Relaxed structures: TiVO3

One point defect at a time was put into TiVO3: V-on-Ti antisite; Ti-on-V antisite; O interstitial. The perfect cell has 40 atoms. Its lattice was held, and the atoms relaxed.

TiVO3 (R3c), spin-polarized, relaxed in LDA (Quantum ESPRESSO):
{"group": "R3c", "cell": {"a": 4.889, "c": 13.92}, "sites": [["O", "18b", 0.0178, 0.3477, 0.2828], ["Ti", "6a", 0, 0, 0.0204], ["V", "6a", 0, 0, 0.2081]]}

A neutral V-on-Ti antisite in TiVO3 (R3c), 40-atom cell, spin-polarized, relaxed in LDA (Quantum ESPRESSO) (doubtful):
{"group": "R3", "cell": {"a": 9.777, "c": 13.92}, "sites": [["O", "9b", 0.0008, 0.1587, 0.1146], ["O", "9b", 0.0015, 0.3421, 0.6154], ["O", "9b", 0.0017, 0.1689, 0.4498], ["O", "9b", 0.0042, 0.6612, 0.1163], ["O", "9b", 0.0052, 0.8291, 0.9485], ["O", "9b", 0.1594, 0.156, 0.6184], ["O", "9b", 0.1679, 0.4895, 0.4503], ["O", "9b", 0.1695, 0.6767, 0.9488], ["Ti", "3a", 0, 0, 0.0176], ["Ti", "9b", 0.0012, 0.5014, 0.5194], ["Ti", "9b", 0.0054, 0.5017, 0.0214], ["V", "3a", 0, 0, 0.2064], ["V", "3a", 0, 0, 0.526], ["V", "3a", 0, 0, 0.7098], ["V", "9b", 0.0091, 0.5048, 0.2082], ["V", "9b", 0.1655, 0.334, 0.0408]]}

A neutral Ti-on-V antisite in TiVO3 (R3c), 40-atom cell, spin-polarized, relaxed in LDA (Quantum ESPRESSO):
{"group": "R3", "cell": {"a": 9.777, "c": 13.92}, "sites": [["O", "9b", 0.0013, 0.842, 0.6154], ["O", "9b", 0.0015, 0.6596, 0.1161], ["O", "9b", 0.0027, 0.3423, 0.6162], ["O", "9b", 0.0048, 0.8312, 0.9495], ["O", "9b", 0.0068, 0.1754, 0.4487], ["O", "9b", 0.1598, 0.002, 0.1173], ["O", "9b", 0.1682, 0.6788, 0.9493], ["O", "9b", 0.1706, 0.4922, 0.449], ["Ti", "3a", 0, 0, 0.0218], ["Ti", "3a", 0, 0, 0.2114], ["Ti", "3a", 0, 0, 0.5196], ["Ti", "9b", 0.0001, 0.5003, 0.0204], ["Ti", "9b", 0.0066, 0.5028, 0.5208], ["V", "3a", 0, 0, 0.7068], ["V", "9b", 0.0012, 0.5009, 0.2076], ["V", "9b", 0.0028, 0.5009, 0.7083]]}

A neutral O interstitial in TiVO3 (R3c), 40-atom cell, spin-polarized, relaxed in LDA (Quantum ESPRESSO):
41
Lattice="0 -5.6449 -4.64 -4.8886 2.8225 -4.64 4.8886 2.8225 -4.64" pbc="T T T"
Ti 0.022 0.045 -13.581
Ti -2.475 -1.363 -11.355
Ti -0.051 2.881 -11.305
V 0.067 0.148 -10.738
O 1.92 -0.131 -10.218
O -1.027 1.674 -10.113
O -0.912 -1.382 -9.999
Ti 2.453 1.4 -9.122
V -2.467 -1.395 -8.696
O 0.569 0.843 -8.72
V 2.565 -1.349 -8.649
V -0.021 2.689 -8.547
O -1.439 -2.815 -7.825
O 0.816 -1.483 -7.726
O -1.798 0.112 -7.686
O 3.135 0.205 -7.681
O -1.776 2.752 -7.684
O -4.099 -1.463 -7.576
O 0.787 4.388 -7.636
O 3.434 -2.739 -7.526
Ti -0.01 0.189 -6.912
Ti -2.299 -4.232 -6.803
O 0.61 2.049 -6.786
V 0.031 -2.785 -6.48
V -2.562 1.433 -6.373
V 2.44 1.508 -6.304
O -0.749 -1.273 -5.484
O -0.809 -4.201 -5.375
O 1.466 0.054 -5.446
O -3.233 2.953 -5.374
O 1.614 -2.909 -5.338
O -3.431 0.059 -5.286
O -1.026 1.222 -5.291
O 4.123 1.332 -5.226
O 1.941 2.962 -5.156
Ti 0.09 2.733 -4.661
Ti 2.27 -1.359 -4.396
V -0.046 0.036 -4.145
O -1.677 -0.151 -3.056
O 0.777 1.524 -3.142
O 0.779 -1.339 -3.036
